Relaxed structures: CsRbNa2Se2

In CsRbNa2Se2, every Na atom was replaced by K or Ag. Each began in the structure of CsRbNa2Se2, and the atoms and the lattice relaxed within its symmetry.

CsRbNa2Se2 (P4mm), relaxed in r2SCAN+D3(BJ) (our DFT code):
{"group": "P4mm", "cell": {"a": 4.885, "c": 7.945}, "sites": [["Cs", "1a", 0, 0, 0.9992], ["Na", "2c", 0, 0.5, 0.6469], ["Rb", "1b", 0.5, 0.5, 0.3009], ["Se", "1a", 0, 0, 0.4453], ["Se", "1b", 0.5, 0.5, 0.8478]]}

CsRbNa2Se2 (P4mm), relaxed in OFR2 (VASP):
{"group": "P4mm", "cell": {"a": 4.868, "c": 7.904}, "sites": [["Cs", "1a", 0, 0, 0.9979], ["Na", "2c", 0, 0.5, 0.6476], ["Rb", "1b", 0.5, 0.5, 0.301], ["Se", "1a", 0, 0, 0.4438], ["Se", "1b", 0.5, 0.5, 0.8491]]}

CsRbNa2Se2 (P4mm), relaxed in LDA (SIESTA):
{"group": "P4mm", "cell": {"a": 4.778, "c": 7.83}, "sites": [["Cs", "1a", 0, 0, 0.9982], ["Na", "2c", 0, 0.5, 0.6469], ["Rb", "1b", 0.5, 0.5, 0.3011], ["Se", "1a", 0, 0, 0.4404], ["Se", "1b", 0.5, 0.5, 0.8535]]}

CsRbK2Se2 (P4mm), relaxed in PBEsol (our DFT code):
{"group": "P4mm", "cell": {"a": 5.147, "c": 8.453}, "sites": [["Cs", "1a", 0, 0, 0.0097], ["K", "2c", 0, 0.5, 0.6485], ["Rb", "1b", 0.5, 0.5, 0.2816], ["Se", "1a", 0, 0, 0.4179], ["Se", "1b", 0.5, 0.5, 0.8808]]}

CsRbK2Se2 (P4mm), relaxed in r2SCAN+D3(BJ) (our DFT code):
{"group": "P4mm", "cell": {"a": 5.163, "c": 8.471}, "sites": [["Cs", "1a", 0, 0, 0.0076], ["K", "2c", 0, 0.5, 0.6486], ["Rb", "1b", 0.5, 0.5, 0.2835], ["Se", "1a", 0, 0, 0.4185], ["Se", "1b", 0.5, 0.5, 0.8801]]}

CsRbK2Se2 (P4mm), relaxed in OFR2 (VASP):
{"group": "P4mm", "cell": {"a": 5.137, "c": 8.42}, "sites": [["Cs", "1a", 0, 0, 0.0084], ["K", "2c", 0, 0.5, 0.6486], ["Rb", "1b", 0.5, 0.5, 0.2828], ["Se", "1a", 0, 0, 0.4183], ["Se", "1b", 0.5, 0.5, 0.8804]]}

CsRbK2Se2 (P4mm), relaxed in LDA (SIESTA):
{"group": "P4mm", "cell": {"a": 4.988, "c": 8.355}, "sites": [["Cs", "1a", 0, 0, 0.0077], ["K", "2c", 0, 0.5, 0.6484], ["Rb", "1b", 0.5, 0.5, 0.2842], ["Se", "1a", 0, 0, 0.4151], ["Se", "1b", 0.5, 0.5, 0.8831]]}

CsRbAg2Se2 (P4mm), relaxed in r2SCAN (our DFT code):
{"group": "P4mm", "cell": {"a": 4.68, "c": 8.158}, "sites": [["Ag", "2c", 0, 0.5, 0.6452], ["Cs", "1a", 0, 0, 0.9929], ["Rb", "1b", 0.5, 0.5, 0.3209], ["Se", "1a", 0, 0, 0.4508], ["Se", "1b", 0.5, 0.5, 0.8319]]}

CsRbAg2Se2 (P4mm), relaxed in PBEsol (our DFT code):
{"group": "P4mm", "cell": {"a": 4.576, "c": 8.114}, "sites": [["Ag", "2c", 0, 0.5, 0.6454], ["Cs", "1a", 0, 0, 0.9923], ["Rb", "1b", 0.5, 0.5, 0.3201], ["Se", "1a", 0, 0, 0.4519], ["Se", "1b", 0.5, 0.5, 0.8319]]}

CsRbAg2Se2 (P4mm), relaxed in r2SCAN+D3(BJ) (our DFT code):
{"group": "P4mm", "cell": {"a": 4.623, "c": 8.075}, "sites": [["Ag", "2c", 0, 0.5, 0.6452], ["Cs", "1a", 0, 0, 0.9973], ["Rb", "1b", 0.5, 0.5, 0.314], ["Se", "1a", 0, 0, 0.4484], ["Se", "1b", 0.5, 0.5, 0.8366]]}

CsRbAg2Se2 (P4mm), relaxed in OFR2 (VASP):
{"group": "P4mm", "cell": {"a": 4.601, "c": 8.075}, "sites": [["Ag", "2c", 0, 0.5, 0.6454], ["Cs", "1a", 0, 0, 0.9946], ["Rb", "1b", 0.5, 0.5, 0.3173], ["Se", "1a", 0, 0, 0.4498], ["Se", "1b", 0.5, 0.5, 0.8345]]}

CsRbAg2Se2 (P4mm), relaxed in LDA (SIESTA):
{"group": "P4mm", "cell": {"a": 4.51, "c": 7.867}, "sites": [["Ag", "2c", 0, 0.5, 0.6451], ["Cs", "1a", 0, 0, 0.9943], ["Rb", "1b", 0.5, 0.5, 0.3154], ["Se", "1a", 0, 0, 0.4469], ["Se", "1b", 0.5, 0.5, 0.8401]]}

CsRbAg2Se2 (P4mm), held on the lattice of CsRbNa2Se2, relaxed in r2SCAN (our DFT code):
{"group": "P4mm", "cell": {"a": 4.935, "c": 8.008}, "sites": [["Ag", "2c", 0, 0.5, 0.645], ["Cs", "1a", 0, 0, 0.9795], ["Rb", "1b", 0.5, 0.5, 0.3357], ["Se", "1a", 0, 0, 0.4622], ["Se", "1b", 0.5, 0.5, 0.8194]]}

CsRbAg2Se2 (P4mm), held on the lattice of CsRbNa2Se2, relaxed in PBEsol (our DFT code):
{"group": "P4mm", "cell": {"a": 4.877, "c": 7.967}, "sites": [["Ag", "2c", 0, 0.5, 0.6452], ["Cs", "1a", 0, 0, 0.9746], ["Rb", "1b", 0.5, 0.5, 0.3389], ["Se", "1a", 0, 0, 0.4674], ["Se", "1b", 0.5, 0.5, 0.8156]]}

CsRbAg2Se2 (P4mm), held on the lattice of CsRbNa2Se2, relaxed in r2SCAN+D3(BJ) (our DFT code):
{"group": "P4mm", "cell": {"a": 4.885, "c": 7.945}, "sites": [["Ag", "2c", 0, 0.5, 0.6451], ["Cs", "1a", 0, 0, 0.9836], ["Rb", "1b", 0.5, 0.5, 0.3294], ["Se", "1a", 0, 0, 0.4595], ["Se", "1b", 0.5, 0.5, 0.8242]]}

CsRbAg2Se2 (P4mm), held on the lattice of CsRbNa2Se2, relaxed in OFR2 (VASP):
{"group": "P4mm", "cell": {"a": 4.866, "c": 7.915}, "sites": [["Ag", "2c", 0, 0.5, 0.6452], ["Cs", "1a", 0, 0, 0.9805], ["Rb", "1b", 0.5, 0.5, 0.3327], ["Se", "1a", 0, 0, 0.4621], ["Se", "1b", 0.5, 0.5, 0.8213]]}

CsRbAg2Se2 (P4mm), held on the lattice of CsRbNa2Se2, relaxed in LDA (SIESTA):
{"group": "P4mm", "cell": {"a": 4.777, "c": 7.831}, "sites": [["Ag", "2c", 0, 0.5, 0.6447], ["Cs", "1a", 0, 0, 0.9759], ["Rb", "1b", 0.5, 0.5, 0.3363], ["Se", "1a", 0, 0, 0.4602], ["Se", "1b", 0.5, 0.5, 0.825]]}
